Relaxed structures: Hf3Zr2N5

One point defect at a time was put into Hf3Zr2N5: N vacancy (next to 3 Hf and 3 Zr); Zr vacancy; N interstitial. The perfect cell has 30 atoms. Its lattice was held, and the atoms relaxed.

A neutral N vacancy (next to 3 Hf and 3 Zr) in Hf3Zr2N5 (C2/m), 30-atom cell, relaxed in r2SCAN (our DFT code):
29
Lattice="4.8196 -2.7826 0 4.8196 2.7826 0 -1.6065 0.9275 13.1726" pbc="T T T"
Zr 3.21 -1.804 1.323
Zr 1.561 0.904 1.323
Zr 4.859 0.905 1.322
N 1.607 -0.926 2.704
N 4.819 -0.929 2.704
Hf 0.04 0.021 3.974
Hf 3.215 -0.045 3.974
Hf 6.392 0.02 3.975
N 3.216 -1.853 5.3
N 1.606 0.924 5.3
N 4.82 0.927 5.3
Hf 1.609 -0.928 6.579
Hf 4.821 -0.929 6.579
Hf 3.213 1.855 6.574
N 3.213 0.008 7.884
N 6.437 -0.006 7.895
N 4.812 2.779 7.884
Hf 3.217 -1.849 9.205
Hf 1.603 0.921 9.205
Hf 4.82 0.927 9.205
N 4.823 -0.926 10.477
N 3.205 1.86 10.467
N 6.427 1.852 10.477
Zr -0.001 0.002 11.851
Zr 3.211 0 11.851
Zr 6.425 0 11.851
N 1.604 0.934 13.157
N 4.826 0.924 13.156
N 8.026 0.927 13.157

A neutral N vacancy (next to 3 Hf and 3 Zr) in Hf3Zr2N5 (C2/m), 30-atom cell, relaxed in PBEsol (VASP) (doubtful: it relaxed to a cell whose proportions differ from the given one's by over 8%):
29
Lattice="4.7839 -2.762 0 4.7839 2.762 0 -1.5946 0.9207 13.0726" pbc="T T T"
Zr 3.186 -1.781 1.308
Zr 1.541 0.893 1.308
Zr 4.832 0.893 1.308
N 1.595 -0.919 2.683
N 4.783 -0.922 2.683
Hf 3.192 -0.057 3.956
Hf 0.05 0.026 3.956
Hf 6.334 0.026 3.956
N 1.598 0.92 5.251
N 4.78 0.923 5.252
N 7.976 0.918 5.251
Hf 1.597 -0.921 6.534
Hf 4.785 -0.923 6.534
Hf 3.19 1.841 6.522
N 3.189 0.008 7.826
N 6.389 -0.006 7.834
N 4.777 2.758 7.826
Hf 3.192 -1.837 9.132
Hf 1.592 0.916 9.132
Hf 4.784 0.92 9.131
N 4.788 -0.919 10.396
N 3.181 1.846 10.388
N 6.379 1.837 10.396
Zr -0.001 0.002 11.754
Zr 3.187 0 11.754
Zr 6.378 0 11.762
N 1.592 0.93 13.066
N 4.793 0.915 13.064
N 7.964 0.918 13.066

A neutral Zr vacancy in Hf3Zr2N5 (C2/m), 30-atom cell, relaxed in r2SCAN (our DFT code):
29
Lattice="4.8196 -2.7826 0 4.8196 2.7826 0 -1.6065 0.9275 13.1726" pbc="T T T"
Zr 3.214 -1.855 1.287
Zr 1.607 0.926 1.287
N 4.819 -1.003 2.743
N 1.672 -0.89 2.743
N 3.145 1.894 2.744
Hf 3.258 0.031 3.925
Hf 6.376 0.029 3.92
Hf 4.815 2.728 3.925
N 3.212 -1.853 5.254
N 1.605 0.928 5.254
N 4.821 0.926 5.272
Hf 4.822 -0.913 6.585
Hf 3.223 1.849 6.571
Hf 6.415 1.846 6.585
N 0.004 0.002 7.9
N 3.213 -0.004 7.9
N 6.422 0.002 7.9
Hf 1.618 0.937 9.212
Hf 4.81 0.933 9.232
Hf 8.03 0.913 9.212
N 3.212 1.856 10.445
N 1.608 -0.929 10.49
N 4.822 -0.928 10.49
Zr 6.5 -0.042 11.9
Zr 3.216 0.08 11.894
Zr 4.751 2.74 11.894
N 3.214 -1.78 13.153
N 1.542 0.889 13.153
N 4.886 0.889 13.151

A neutral Zr vacancy in Hf3Zr2N5 (C2/m), 30-atom cell, relaxed in PBEsol (VASP) (doubtful: it relaxed to a cell whose proportions differ from the given one's by over 8%):
29
Lattice="4.7839 -2.762 0 4.7839 2.762 0 -1.5946 0.9207 13.0726" pbc="T T T"
Zr 3.19 -1.841 1.289
Zr 1.595 0.92 1.289
N 4.784 -0.987 2.715
N 1.652 -0.887 2.715
N 3.132 1.875 2.715
Hf 3.232 0.029 3.9
Hf 6.333 0.027 3.898
Hf 4.781 2.71 3.9
N 3.189 -1.84 5.214
N 1.594 0.92 5.214
N 4.785 0.92 5.238
Hf 4.785 -0.912 6.534
Hf 3.197 1.837 6.523
Hf 6.372 1.836 6.534
N 0.002 0.001 7.837
N 3.189 -0.003 7.837
N 6.376 0.001 7.837
Hf 1.602 0.927 9.14
Hf 7.972 0.911 9.14
Hf 4.777 0.925 9.153
N 1.596 -0.921 10.415
N 4.785 -0.921 10.415
N 3.188 1.842 10.375
Zr 6.438 -0.034 11.8
Zr 3.191 0.067 11.797
Zr 4.727 2.727 11.797
N 3.19 -1.777 13.054
N 1.539 0.888 13.054
N 4.839 0.889 13.054

A neutral N interstitial in Hf3Zr2N5 (C2/m), 30-atom cell, relaxed in r2SCAN (our DFT code):
31
Lattice="4.8196 -2.7826 0 4.8196 2.7826 0 -1.6065 0.9275 13.1726" pbc="T T T"
N 3.213 0 0.003
N 6.427 0 0.003
Zr 3.215 -1.856 1.277
Zr 1.606 0.925 1.278
Zr 4.822 0.929 1.278
N -0.003 0.002 2.013
N 1.869 -1.079 2.818
N 4.819 -0.621 2.822
N 2.947 1.702 2.822
Hf 0 0 4.015
Hf 3.213 -0.002 4.021
Hf 6.428 0.001 4.021
N 3.243 -1.872 5.322
N 1.58 0.913 5.327
N 4.819 0.957 5.327
Hf 1.621 -0.936 6.629
Hf 4.817 -0.912 6.632
Hf 3.198 1.849 6.632
N 0 0 7.884
N 3.211 -0.001 7.912
N 6.426 0.002 7.912
Hf 3.213 -1.855 9.198
Hf 1.607 0.926 9.17
Hf 4.821 0.928 9.17
N 1.608 -0.929 10.427
N 4.821 -0.927 10.425
N 3.213 1.854 10.425
Zr 0.019 -0.011 11.8
Zr 3.213 0.024 11.798
Zr 6.406 -0.012 11.798
N 3.212 -1.855 12.833

A neutral N interstitial in Hf3Zr2N5 (C2/m), 30-atom cell, relaxed in PBEsol (VASP) (doubtful: it relaxed to a cell whose proportions differ from the given one's by over 8%):
31
Lattice="4.7839 -2.762 0 4.7839 2.762 0 -1.5946 0.9207 13.0726" pbc="T T T"
Zr 3.179 -1.836 1.276
Zr 1.605 0.926 1.277
Zr 4.785 0.909 1.277
N -0.002 0.001 1.986
N 1.83 -1.056 2.792
N 4.784 -0.647 2.795
N 2.952 1.705 2.795
Hf 0 0 3.986
Hf 3.19 -0.002 3.999
Hf 6.381 0 3.999
N 3.214 -1.856 5.286
N 1.573 0.909 5.289
N 4.784 0.945 5.289
Hf 1.605 -0.927 6.577
Hf 4.783 -0.91 6.579
Hf 3.179 1.837 6.579
N 0.002 -0.001 7.826
N 3.188 0.001 7.848
N 6.377 0.001 7.848
Hf 3.191 -1.843 9.122
Hf 1.593 0.918 9.103
Hf 4.785 0.923 9.103
N 1.597 -0.922 10.351
N 4.784 -0.92 10.35
N 3.188 1.841 10.35
Zr 0.014 -0.008 11.704
Zr 3.189 0.019 11.7
Zr 6.362 -0.009 11.7
N 3.188 -1.84 12.756
N 1.595 0.921 13.066
N 4.784 0.921 13.066
